Relaxed structures: Cd5MgS4Te2

In Cd5MgS4Te2, every Cd atom was replaced by Be, Sn or Hg. Each began in the structure of Cd5MgS4Te2, and the atoms and the lattice relaxed within its symmetry.

Cd5MgS4Te2 (P3m1), relaxed in PBEsol (our DFT code):
{"group": "P3m1", "cell": {"a": 4.262, "c": 20.782}, "sites": [["Cd", "1a", 0, 0, 0.1799], ["Cd", "1a", 0, 0, 0.8329], ["Cd", "1c", "2/3", "1/3", 0.0244], ["Cd", "1c", "2/3", "1/3", 0.3368], ["Cd", "1c", "2/3", "1/3", 0.6397], ["Mg", "1a", 0, 0, 0.4871], ["S", "1a", 0, 0, 0.302], ["S", "1a", 0, 0, 0.6051], ["S", "1c", "2/3", "1/3", 0.1454], ["S", "1c", "2/3", "1/3", 0.4586], ["Te", "1a", 0, 0, 0.9667], ["Te", "1c", "2/3", "1/3", 0.7753]]}

Cd5MgS4Te2 (P3m1), relaxed in MS0 (VASP):
{"group": "P3m1", "cell": {"a": 4.294, "c": 21.01}, "sites": [["Cd", "1a", 0, 0, 0.1791], ["Cd", "1a", 0, 0, 0.8329], ["Cd", "1c", "2/3", "1/3", 0.0223], ["Cd", "1c", "2/3", "1/3", 0.3373], ["Cd", "1c", "2/3", "1/3", 0.6422], ["Mg", "1a", 0, 0, 0.4886], ["S", "1a", 0, 0, 0.3012], ["S", "1a", 0, 0, 0.6051], ["S", "1c", "2/3", "1/3", 0.1436], ["S", "1c", "2/3", "1/3", 0.4591], ["Te", "1a", 0, 0, 0.966], ["Te", "1c", "2/3", "1/3", 0.7766]]}

Cd5MgS4Te2 (P3m1), relaxed in M06-SX (VASP):
{"group": "P3m1", "cell": {"a": 4.288, "c": 20.936}, "sites": [["Cd", "1a", 0, 0, 0.1802], ["Cd", "1a", 0, 0, 0.8325], ["Cd", "1c", "2/3", "1/3", 0.0242], ["Cd", "1c", "2/3", "1/3", 0.3375], ["Cd", "1c", "2/3", "1/3", 0.64], ["Mg", "1a", 0, 0, 0.4875], ["S", "1a", 0, 0, 0.3023], ["S", "1a", 0, 0, 0.6037], ["S", "1c", "2/3", "1/3", 0.1457], ["S", "1c", "2/3", "1/3", 0.4591], ["Te", "1a", 0, 0, 0.9666], ["Te", "1c", "2/3", "1/3", 0.7748]]}

Cd5MgS4Te2 (P3m1), relaxed in PBEsol+D3 (SIESTA):
{"group": "P3m1", "cell": {"a": 4.238, "c": 20.623}, "sites": [["Cd", "1a", 0, 0, 0.1796], ["Cd", "1a", 0, 0, 0.8334], ["Cd", "1c", "2/3", "1/3", 0.0257], ["Cd", "1c", "2/3", "1/3", 0.336], ["Cd", "1c", "2/3", "1/3", 0.6389], ["Mg", "1a", 0, 0, 0.4863], ["S", "1a", 0, 0, 0.3019], ["S", "1a", 0, 0, 0.6048], ["S", "1c", "2/3", "1/3", 0.1467], ["S", "1c", "2/3", "1/3", 0.4583], ["Te", "1a", 0, 0, 0.9674], ["Te", "1c", "2/3", "1/3", 0.7748]]}

Be5MgS4Te2 (P3m1), relaxed in r2SCAN (our DFT code):
{"group": "P3m1", "cell": {"a": 3.727, "c": 18.435}, "sites": [["Be", "1a", 0, 0, 0.1734], ["Be", "1a", 0, 0, 0.8406], ["Be", "1c", "2/3", "1/3", 0.0244], ["Be", "1c", "2/3", "1/3", 0.3225], ["Be", "1c", "2/3", "1/3", 0.6568], ["Mg", "1a", 0, 0, 0.4896], ["S", "1a", 0, 0, 0.2877], ["S", "1a", 0, 0, 0.623], ["S", "1c", "2/3", "1/3", 0.1381], ["S", "1c", "2/3", "1/3", 0.4363], ["Te", "1a", 0, 0, 0.9718], ["Te", "1c", "2/3", "1/3", 0.7898]]}

Be5MgS4Te2 (P3m1), relaxed in HSE06 (our DFT code):
{"group": "P3m1", "cell": {"a": 3.713, "c": 18.378}, "sites": [["Be", "1a", 0, 0, 0.173], ["Be", "1a", 0, 0, 0.8409], ["Be", "1c", "2/3", "1/3", 0.0243], ["Be", "1c", "2/3", "1/3", 0.3219], ["Be", "1c", "2/3", "1/3", 0.6573], ["Mg", "1a", 0, 0, 0.4897], ["S", "1a", 0, 0, 0.2874], ["S", "1a", 0, 0, 0.6236], ["S", "1c", "2/3", "1/3", 0.1379], ["S", "1c", "2/3", "1/3", 0.4359], ["Te", "1a", 0, 0, 0.9719], ["Te", "1c", "2/3", "1/3", 0.7902]]}

Sn5MgS4Te2 (P3m1), unstable to distortion according to a learned potential, relaxed in HSE06 (our DFT code):
{"group": "P3m1", "cell": {"a": 4.677, "c": 22.011}, "sites": [["Mg", "1a", 0, 0, 0.4612], ["S", "1a", 0, 0, 0.3348], ["S", "1a", 0, 0, 0.5722], ["S", "1c", "2/3", "1/3", 0.2094], ["S", "1c", "2/3", "1/3", 0.4598], ["Sn", "1a", 0, 0, 0.2064], ["Sn", "1a", 0, 0, 0.8114], ["Sn", "1c", "2/3", "1/3", 0.0461], ["Sn", "1c", "2/3", "1/3", 0.3364], ["Sn", "1c", "2/3", "1/3", 0.5875], ["Te", "1a", 0, 0, 0.9814], ["Te", "1c", "2/3", "1/3", 0.7474]]}

Hg5MgS4Te2 (P3m1), relaxed in r2SCAN (our DFT code):
{"group": "P3m1", "cell": {"a": 4.316, "c": 21.155}, "sites": [["Hg", "1a", 0, 0, 0.1796], ["Hg", "1a", 0, 0, 0.8334], ["Hg", "1c", "2/3", "1/3", 0.0236], ["Hg", "1c", "2/3", "1/3", 0.3384], ["Hg", "1c", "2/3", "1/3", 0.6405], ["Mg", "1a", 0, 0, 0.4879], ["S", "1a", 0, 0, 0.3018], ["S", "1a", 0, 0, 0.6042], ["S", "1c", "2/3", "1/3", 0.1437], ["S", "1c", "2/3", "1/3", 0.4605], ["Te", "1a", 0, 0, 0.9654], ["Te", "1c", "2/3", "1/3", 0.7751]]}

Hg5MgS4Te2 (P3m1), relaxed in MS0 (VASP):
{"group": "P3m1", "cell": {"a": 4.303, "c": 21.039}, "sites": [["Hg", "1a", 0, 0, 0.178], ["Hg", "1a", 0, 0, 0.8329], ["Hg", "1c", "2/3", "1/3", 0.0194], ["Hg", "1c", "2/3", "1/3", 0.339], ["Hg", "1c", "2/3", "1/3", 0.6443], ["Mg", "1a", 0, 0, 0.4896], ["S", "1a", 0, 0, 0.3007], ["S", "1a", 0, 0, 0.6064], ["S", "1c", "2/3", "1/3", 0.1407], ["S", "1c", "2/3", "1/3", 0.4614], ["Te", "1a", 0, 0, 0.9643], ["Te", "1c", "2/3", "1/3", 0.7773]]}

Hg5MgS4Te2 (P3m1), relaxed in HSE06 (our DFT code):
{"group": "P3m1", "cell": {"a": 4.315, "c": 21.107}, "sites": [["Hg", "1a", 0, 0, 0.1793], ["Hg", "1a", 0, 0, 0.8331], ["Hg", "1c", "2/3", "1/3", 0.0225], ["Hg", "1c", "2/3", "1/3", 0.3385], ["Hg", "1c", "2/3", "1/3", 0.6414], ["Mg", "1a", 0, 0, 0.4884], ["S", "1a", 0, 0, 0.3015], ["S", "1a", 0, 0, 0.6048], ["S", "1c", "2/3", "1/3", 0.1431], ["S", "1c", "2/3", "1/3", 0.4601], ["Te", "1a", 0, 0, 0.9654], ["Te", "1c", "2/3", "1/3", 0.7759]]}

Hg5MgS4Te2 (P3m1), relaxed in PBEsol+D3 (SIESTA):
{"group": "P3m1", "cell": {"a": 4.26, "c": 20.697}, "sites": [["Hg", "1a", 0, 0, 0.1791], ["Hg", "1a", 0, 0, 0.8334], ["Hg", "1c", "2/3", "1/3", 0.0259], ["Hg", "1c", "2/3", "1/3", 0.3368], ["Hg", "1c", "2/3", "1/3", 0.6377], ["Mg", "1a", 0, 0, 0.4863], ["S", "1a", 0, 0, 0.3023], ["S", "1a", 0, 0, 0.6048], ["S", "1c", "2/3", "1/3", 0.1466], ["S", "1c", "2/3", "1/3", 0.4602], ["Te", "1a", 0, 0, 0.9667], ["Te", "1c", "2/3", "1/3", 0.7741]]}

Sn5MgS4Te2 (P3m1), held on the lattice of Cd5MgS4Te2, relaxed in PBEsol (our DFT code):
{"group": "P3m1", "cell": {"a": 4.261, "c": 20.798}, "sites": [["Mg", "1a", 0, 0, 0.4698], ["S", "1a", 0, 0, 0.3462], ["S", "1a", 0, 0, 0.5943], ["S", "1c", "2/3", "1/3", 0.211], ["S", "1c", "2/3", "1/3", 0.4709], ["Sn", "1a", 0, 0, 0.1514], ["Sn", "1a", 0, 0, 0.8199], ["Sn", "1c", "2/3", "1/3", 0.0469], ["Sn", "1c", "2/3", "1/3", 0.3325], ["Sn", "1c", "2/3", "1/3", 0.6012], ["Te", "1a", 0, 0, 0.9667], ["Te", "1c", "2/3", "1/3", 0.7432]]}

Sn5MgS4Te2 (P3m1), held on the lattice of Cd5MgS4Te2, relaxed in r2SCAN (our DFT code):
{"group": "P3m1", "cell": {"a": 4.3, "c": 20.969}, "sites": [["Mg", "1a", 0, 0, 0.4695], ["S", "1a", 0, 0, 0.3461], ["S", "1a", 0, 0, 0.5933], ["S", "1c", "2/3", "1/3", 0.2125], ["S", "1c", "2/3", "1/3", 0.471], ["Sn", "1a", 0, 0, 0.1534], ["Sn", "1a", 0, 0, 0.818], ["Sn", "1c", "2/3", "1/3", 0.0463], ["Sn", "1c", "2/3", "1/3", 0.3336], ["Sn", "1c", "2/3", "1/3", 0.6003], ["Te", "1a", 0, 0, 0.9675], ["Te", "1c", "2/3", "1/3", 0.7426]]}

Sn5MgS4Te2 (P3m1), held on the lattice of Cd5MgS4Te2, relaxed in HSE06 (our DFT code):
{"group": "P3m1", "cell": {"a": 4.303, "c": 20.995}, "sites": [["Mg", "1a", 0, 0, 0.4697], ["S", "1a", 0, 0, 0.3463], ["S", "1a", 0, 0, 0.5943], ["S", "1c", "2/3", "1/3", 0.2125], ["S", "1c", "2/3", "1/3", 0.4711], ["Sn", "1a", 0, 0, 0.154], ["Sn", "1a", 0, 0, 0.8168], ["Sn", "1c", "2/3", "1/3", 0.0458], ["Sn", "1c", "2/3", "1/3", 0.3335], ["Sn", "1c", "2/3", "1/3", 0.5993], ["Te", "1a", 0, 0, 0.9684], ["Te", "1c", "2/3", "1/3", 0.7423]]}
